Computed properties of Ir2PdZn5 (I4/mmm)

This crystal was built from Ir2CuZn5 (I4/mmm) by replacing Cu by Pd.

PBEsol: plane-wave DFT (GPAW), gave the structure

Computing times, on virtual CPUs of a shared Intel Xeon server
Method | k-points | One run
PBEsol (GPAW) | 9×9×9 | 4.5 min on 6 CPUs
r2SCAN (GPAW) | 9×9×9 | 12 min on 8 CPUs
One run is the wall time to compute the 8-atom cell from scratch, at fixed geometry with those k-points, plus any analysis of its bands, orbitals and charges, which differs between methods.

The density of states is a broadened average over interpolated bands, and can be 20% or more from the value at the Fermi level itself.

Property | PBEsol
Volume per atom (Å³) | 13.49
Density of states at E_F (states/eV per atom) | 0.27

It has no band gap in PBEsol. The machine-learned potential SevenNet-l3i5 has no result, as it relaxes the parent to another structure.

Tetragonal, I4/mmm (No. 139), with a = 5.567 Å, c = 6.966 Å
Pd 2a (0, 0, 0)
Zn 2b (0, 0, 1/2), 8f (1/4, 1/4, 1/4)
Ir 4c (0, 1/2, 0)